Relaxed structures: Zr2Ti3N5

In Zr2Ti3N5, one Ti atom in 12 (site 1 of 2) was replaced by V or Sn. All runs used one cell of 40 atoms, in which the atoms and the lattice relaxed.

Zr2Ti3N5 (R-3m), relaxed in r2SCAN:
{"group": "R-3m", "cell": {"a": 3.099, "c": 37.936}, "sites": [["N", "3b", 0, 0, 0.5], ["N", "6c", 0, 0, 0.0942], ["N", "6c", 0, 0, 0.3019], ["Ti", "3a", 0, 0, 0], ["Ti", "6c", 0, 0, 0.3964], ["Zr", "6c", 0, 0, 0.2028]]}

Zr2Ti3N5 (R-3m), relaxed in r2SCAN+D3(BJ):
{"group": "R-3m", "cell": {"a": 3.086, "c": 37.791}, "sites": [["N", "3b", 0, 0, 0.5], ["N", "6c", 0, 0, 0.0941], ["N", "6c", 0, 0, 0.3019], ["Ti", "3a", 0, 0, 0], ["Ti", "6c", 0, 0, 0.3963], ["Zr", "6c", 0, 0, 0.2029]]}

V substituting for Ti (site 1 of 2) in Zr2Ti3N5 (R-3m), 1 in 12, relaxed in r2SCAN:
{"group": "R-3m", "cell": {"a": 6.189, "c": 37.89}, "sites": [["N", "3b", 0, 0, 0.5], ["N", "6c", 0, 0, 0.094], ["N", "6c", 0, 0, 0.3021], ["N", "9d", 0, 0.5, 0.5], ["N", "18h", 0.0003, 0.5001, 0.9061], ["N", "18h", 0.0011, 0.5006, 0.3021], ["Ti", "6c", 0, 0, 0.397], ["Ti", "9e", 0, 0.5, 0], ["Ti", "18h", 0.0045, 0.5023, 0.6044], ["V", "3a", 0, 0, 0], ["Zr", "6c", 0, 0, 0.2029], ["Zr", "18h", 0, 0.5, 0.7972]]}

V substituting for Ti (site 1 of 2) in Zr2Ti3N5 (R-3m), 1 in 12, relaxed in PBEsol:
{"group": "R-3m", "cell": {"a": 6.144, "c": 37.631}, "sites": [["N", "3b", 0, 0, 0.5], ["N", "6c", 0, 0, 0.0938], ["N", "6c", 0, 0, 0.3021], ["N", "9d", 0, 0.5, 0.5], ["N", "18h", 0.0001, 0.5, 0.6978], ["N", "18h", 0.0001, 0.5001, 0.9063], ["Ti", "6c", 0, 0, 0.3967], ["Ti", "9e", 0, 0.5, 0], ["Ti", "18h", 0.0037, 0.5019, 0.6043], ["V", "3a", 0, 0, 0], ["Zr", "6c", 0, 0, 0.2029], ["Zr", "18h", 0.0001, 0.5, 0.7971]]}

Sn substituting for Ti (site 1 of 2) in Zr2Ti3N5 (R-3m), 1 in 12, relaxed in r2SCAN:
{"group": "R-3m", "cell": {"a": 6.242, "c": 38.043}, "sites": [["N", "3b", 0, 0, 0.5], ["N", "6c", 0, 0, 0.0946], ["N", "6c", 0, 0, 0.3019], ["N", "9d", 0, 0.5, 0.5], ["N", "18h", 0.0013, 0.5007, 0.0948], ["N", "18h", 0.0018, 0.5009, 0.3016], ["Sn", "3a", 0, 0, 0], ["Ti", "6c", 0, 0, 0.3979], ["Ti", "9e", 0, 0.5, 0], ["Ti", "18h", 0.0123, 0.5061, 0.3981], ["Zr", "6c", 0, 0, 0.2028], ["Zr", "18h", 0.0014, 0.5007, 0.2029]]}

Sn substituting for Ti (site 1 of 2) in Zr2Ti3N5 (R-3m), 1 in 12, relaxed in PBEsol:
{"group": "R-3m", "cell": {"a": 6.201, "c": 37.774}, "sites": [["N", "3b", 0, 0, 0.5], ["N", "6c", 0, 0, 0.0944], ["N", "6c", 0, 0, 0.3019], ["N", "9d", 0, 0.5, 0.5], ["N", "18h", 0.0013, 0.5006, 0.0947], ["N", "18h", 0.0035, 0.5017, 0.3014], ["Sn", "3a", 0, 0, 0], ["Ti", "6c", 0, 0, 0.3979], ["Ti", "9e", 0, 0.5, 0], ["Ti", "18h", 0.0118, 0.5059, 0.3981], ["Zr", "6c", 0, 0, 0.2028], ["Zr", "18h", 0.0011, 0.5006, 0.2028]]}

Sn substituting for Ti (site 1 of 2) in Zr2Ti3N5 (R-3m), 1 in 12, relaxed in r2SCAN+D3(BJ):
{"group": "R-3m", "cell": {"a": 6.216, "c": 37.895}, "sites": [["N", "3b", 0, 0, 0.5], ["N", "6c", 0, 0, 0.0944], ["N", "6c", 0, 0, 0.3019], ["N", "9d", 0, 0.5, 0.5], ["N", "18h", 0.0013, 0.5007, 0.0947], ["N", "18h", 0.0017, 0.5008, 0.3016], ["Sn", "3a", 0, 0, 0], ["Ti", "6c", 0, 0, 0.3978], ["Ti", "9e", 0, 0.5, 0], ["Ti", "18h", 0.0119, 0.506, 0.398], ["Zr", "6c", 0, 0, 0.2029], ["Zr", "18h", 0.0013, 0.5007, 0.2029]]}
